Relaxed structures: TiSi2O6

In TiSi2O6, one Ti atom in 4 was replaced by Sn, Hf or Ta. All runs used one cell of 36 atoms, in which the atoms and the lattice relaxed.

Sn substituting for Ti in TiSi2O6 (C222), 1 in 4, relaxed in PBEsol (GPAW):
{"group": "F222", "cell": {"a": 10.372, "b": 11.706, "c": 18.957}, "sites": [["O", "8g", 0, 0, 0.1458], ["O", "8g", 0, 0, 0.3682], ["O", "16k", 0.0966, 0.1567, 0.9433], ["O", "16k", 0.1034, 0.1659, 0.446], ["O", "16k", 0.1358, 0.157, 0.3055], ["O", "16k", 0.1543, 0.1595, 0.8062], ["O", "16k", 0.2464, 0.0058, 0.1082], ["Si", "16k", 0.1248, 0.0822, 0.3778], ["Si", "16k", 0.125, 0.0775, 0.8741], ["Sn", "4c", 0.25, 0.25, 0.25], ["Ti", "4d", 0.25, 0.25, 0.75], ["Ti", "8f", 0, 0.2459, 0]]}

Hf substituting for Ti in TiSi2O6 (C222), 1 in 4, relaxed in PBEsol (GPAW):
{"group": "F222", "cell": {"a": 10.356, "b": 11.764, "c": 19.109}, "sites": [["Hf", "4c", 0.25, 0.25, 0.25], ["O", "8g", 0, 0, 0.1457], ["O", "8g", 0, 0, 0.3697], ["O", "16k", 0.09, 0.1623, 0.9406], ["O", "16k", 0.1078, 0.16, 0.4497], ["O", "16k", 0.1465, 0.1552, 0.311], ["O", "16k", 0.1529, 0.1599, 0.8054], ["O", "16k", 0.2468, 0.0021, 0.8945], ["Si", "16k", 0.123, 0.0806, 0.8739], ["Si", "16k", 0.1272, 0.0782, 0.3811], ["Ti", "4d", 0.25, 0.25, 0.75], ["Ti", "8f", 0, 0.249, 0.5]]}

Ta substituting for Ti in TiSi2O6 (C222), 1 in 4, spin-polarized, relaxed in PBEsol (GPAW):
{"group": "F222", "cell": {"a": 10.144, "b": 11.853, "c": 19.156}, "sites": [["O", "8g", 0, 0, 0.1386], ["O", "8g", 0, 0, 0.3582], ["O", "16k", 0.0823, 0.178, 0.9379], ["O", "16k", 0.1102, 0.1445, 0.4502], ["O", "16k", 0.1459, 0.1616, 0.8036], ["O", "16k", 0.1856, 0.1435, 0.316], ["O", "16k", 0.2473, 0.026, 0.5995], ["Si", "16k", 0.1189, 0.0899, 0.8754], ["Si", "16k", 0.1344, 0.0664, 0.3811], ["Ta", "4c", 0.25, 0.25, 0.25], ["Ti", "4d", 0.25, 0.25, 0.75], ["Ti", "8f", 0, 0.2332, 0.5]]}
